Tetragonal WZnGa2 from first principles

WZnGa2 was derived from WZnAl2 (I4/mmm) by relaxing it anew from a structure of space group I-4m2, then replacing Al by Ga.

How was it computed?
VASP relaxed the cell in PBEsol, with PBE PAW potentials (Zn, Ga_d, W_sv), a 450 eV cutoff, Gaussian smearing of 0.1 eV. A copy was also relaxed with the machine-learned potential SevenNet-0, BEEF-vdW (VASP) and LDA (GPAW).

Computing times, on virtual CPUs of a shared AMD EPYC server
Method | k-points | One run
PBEsol (VASP) | 11×11×11 | not given
BEEF-vdW (VASP) | 11×11×11 | not given
LDA (GPAW) | 11×11×11 | 2.8 min on 2 CPUs
r2SCAN (GPAW) | 11×11×11 | 3 min on 8 CPUs
HSE06 (VASP) | 10×10×10 | not given
SevenNet-0 | n/a | under 1 s on 1 CPU
One run is the wall time to compute the 4-atom cell from scratch, at fixed geometry with those k-points, plus any analysis of its bands, orbitals and charges, which differs between methods. HSE06 (VASP) takes its exact exchange from every second k-point along each axis.

BEEF-vdW is a GGA with nonlocal correlation for dispersion forces, fitted with surface chemistry in mind.

What does the calculation predict?
Property | PBEsol | SevenNet-0 | BEEF-vdW | LDA
Formation energy (eV/atom) | 0.021 | 0.076 | 0.097 | 0.005
Volume per atom (Å³) | 14.47 | 14.70 | 15.18 | 14.13
Bulk modulus (GPa) | 165 | n/a | 142 | n/a
Shear modulus (GPa) | 103 | n/a | 89 | n/a
Debye temperature from elasticity (K) | 411 | n/a | 386 | n/a
Highest TO phonon at Γ (cm⁻¹) | 240 | 197 | 226 | n/a

It has no band gap in PBEsol. It has none in HSE06 either.

What is known of its stability?
At 0 K, PBEsol finds no imaginary vibration at the zone centre, though SevenNet-0 finds it unstable against strain. In PBEsol it is unstable against its elements.

Where are the atoms?
The crystal is tetragonal, I-4m2 (No. 119), with a = 3.676 Å, c = 8.568 Å. Its sites are Ga 2b (0, 0, 1/2), 2c (0, 1/2, 1/4); Zn 2d (1/2, 0, 1/4); W 2a (0, 0, 0).